Relaxed structures: Ba2RuZnO6

A uniaxial stress strained Ba2RuZnO6 along [111]. Positive strain is tensile. The atoms and the rest of the lattice relaxed, so that the only stress is the imposed one.

Ba2RuZnO6 (Fm-3m), -2% uniaxial strain along [111], spin-polarized, not the ground state, relaxed in r2SCAN:
{"group": "R-3m", "cell": {"a": 5.734, "c": 13.694}, "sites": [["Ba", "6c", 0, 0, 0.2495], ["O", "18h", 0.0158, 0.5079, 0.2472], ["Ru", "3b", 0, 0, 0.5], ["Zn", "3a", 0, 0, 0]]}

Ba2RuZnO6 (Fm-3m), -2% uniaxial strain along [111], spin-polarized, not the ground state, relaxed in PBEsol:
{"group": "R-3m", "cell": {"a": 5.697, "c": 13.6}, "sites": [["Ba", "6c", 0, 0, 0.2496], ["O", "18h", 0.015, 0.5075, 0.2475], ["Ru", "3b", 0, 0, 0.5], ["Zn", "3a", 0, 0, 0]]}

Ba2RuZnO6 (Fm-3m), -2% uniaxial strain along [111], spin-polarized, not the ground state, relaxed in HSE06 (doubtful: the cells may be in different spin or electronic states, so their differences needn't come from the stated change):
{"group": "R-3m", "cell": {"a": 5.726, "c": 13.671}, "sites": [["Ba", "6c", 0, 0, 0.2503], ["O", "18h", 0.0205, 0.5102, 0.2472], ["Ru", "3b", 0, 0, 0.5], ["Zn", "3a", 0, 0, 0]]}

Ba2RuZnO6 (Fm-3m), -1% uniaxial strain along [111], spin-polarized, not the ground state, relaxed in r2SCAN:
{"group": "R-3m", "cell": {"a": 5.719, "c": 13.834}, "sites": [["Ba", "6c", 0, 0, 0.2498], ["O", "18h", 0.0153, 0.5076, 0.2468], ["Ru", "3b", 0, 0, 0.5], ["Zn", "3a", 0, 0, 0]]}

Ba2RuZnO6 (Fm-3m), -1% uniaxial strain along [111], spin-polarized, not the ground state, relaxed in PBEsol:
{"group": "R-3m", "cell": {"a": 5.681, "c": 13.739}, "sites": [["Ba", "6c", 0, 0, 0.2498], ["O", "18h", 0.0144, 0.5072, 0.247], ["Ru", "3b", 0, 0, 0.5], ["Zn", "3a", 0, 0, 0]]}

Ba2RuZnO6 (Fm-3m), -1% uniaxial strain along [111], spin-polarized, not the ground state, relaxed in HSE06 (doubtful: the cells may be in different spin or electronic states, so their differences needn't come from the stated change):
{"group": "R-3m", "cell": {"a": 5.712, "c": 13.811}, "sites": [["Ba", "6c", 0, 0, 0.2506], ["O", "18h", 0.02, 0.51, 0.2468], ["Ru", "3b", 0, 0, 0.5], ["Zn", "3a", 0, 0, 0]]}

Ba2RuZnO6 (Fm-3m), +1% uniaxial strain along [111], spin-polarized, not the ground state, relaxed in r2SCAN:
{"group": "R-3m", "cell": {"a": 5.691, "c": 14.113}, "sites": [["Ba", "6c", 0, 0, 0.2501], ["O", "18h", 0.0142, 0.5071, 0.2459], ["Ru", "3b", 0, 0, 0.5], ["Zn", "3a", 0, 0, 0]]}

Ba2RuZnO6 (Fm-3m), +1% uniaxial strain along [111], spin-polarized, not the ground state, relaxed in PBEsol:
{"group": "R-3m", "cell": {"a": 5.651, "c": 14.017}, "sites": [["Ba", "6c", 0, 0, 0.2501], ["O", "18h", 0.0133, 0.5066, 0.2461], ["Ru", "3b", 0, 0, 0.5], ["Zn", "3a", 0, 0, 0]]}

Ba2RuZnO6 (Fm-3m), +1% uniaxial strain along [111], spin-polarized, not the ground state, relaxed in HSE06 (doubtful: the cells may be in different spin or electronic states, so their differences needn't come from the stated change):
{"group": "R-3m", "cell": {"a": 5.678, "c": 14.09}, "sites": [["Ba", "6c", 0, 0, 0.2495], ["O", "18h", 0.0161, 0.508, 0.2447], ["Ru", "3b", 0, 0, 0.5], ["Zn", "3a", 0, 0, 0]]}

Ba2RuZnO6 (Fm-3m), +2% uniaxial strain along [111], spin-polarized, not the ground state, relaxed in r2SCAN:
{"group": "R-3m", "cell": {"a": 5.677, "c": 14.253}, "sites": [["Ba", "6c", 0, 0, 0.2502], ["O", "18h", 0.0137, 0.5068, 0.2454], ["Ru", "3b", 0, 0, 0.5], ["Zn", "3a", 0, 0, 0]]}

Ba2RuZnO6 (Fm-3m), +2% uniaxial strain along [111], spin-polarized, not the ground state, relaxed in PBEsol:
{"group": "R-3m", "cell": {"a": 5.636, "c": 14.156}, "sites": [["Ba", "6c", 0, 0, 0.2502], ["O", "18h", 0.0127, 0.5063, 0.2456], ["Ru", "3b", 0, 0, 0.5], ["Zn", "3a", 0, 0, 0]]}

Ba2RuZnO6 (Fm-3m), +2% uniaxial strain along [111], spin-polarized, not the ground state, relaxed in HSE06 (doubtful: the cells may be in different spin or electronic states, so their differences needn't come from the stated change):
{"group": "R-3m", "cell": {"a": 5.665, "c": 14.229}, "sites": [["Ba", "6c", 0, 0, 0.2494], ["O", "18h", 0.0155, 0.5078, 0.2443], ["Ru", "3b", 0, 0, 0.5], ["Zn", "3a", 0, 0, 0]]}

Ba2RuZnO6 (Fm-3m), +2% uniaxial strain along [111], other dimensions held, spin-polarized, not the ground state, relaxed in r2SCAN:
{"group": "R-3m", "cell": {"a": 5.705, "c": 14.253}, "sites": [["Ba", "6c", 0, 0, 0.2501], ["O", "18h", 0.0145, 0.5072, 0.2455], ["Ru", "3b", 0, 0, 0.5], ["Zn", "3a", 0, 0, 0]]}

Ba2RuZnO6 (Fm-3m), +2% uniaxial strain along [111], other dimensions held, spin-polarized, not the ground state, relaxed in PBEsol:
{"group": "R-3m", "cell": {"a": 5.666, "c": 14.156}, "sites": [["Ba", "6c", 0, 0, 0.2501], ["O", "18h", 0.0135, 0.5068, 0.2457], ["Ru", "3b", 0, 0, 0.5], ["Zn", "3a", 0, 0, 0]]}

Ba2RuZnO6 (Fm-3m), +2% uniaxial strain along [111], other dimensions held, spin-polarized, not the ground state, relaxed in HSE06 (doubtful: the cells may be in different spin or electronic states, so their differences needn't come from the stated change):
{"group": "R-3m", "cell": {"a": 5.695, "c": 14.229}, "sites": [["Ba", "6c", 0, 0, 0.2493], ["O", "18h", 0.0164, 0.5082, 0.2443], ["Ru", "3b", 0, 0, 0.5], ["Zn", "3a", 0, 0, 0]]}
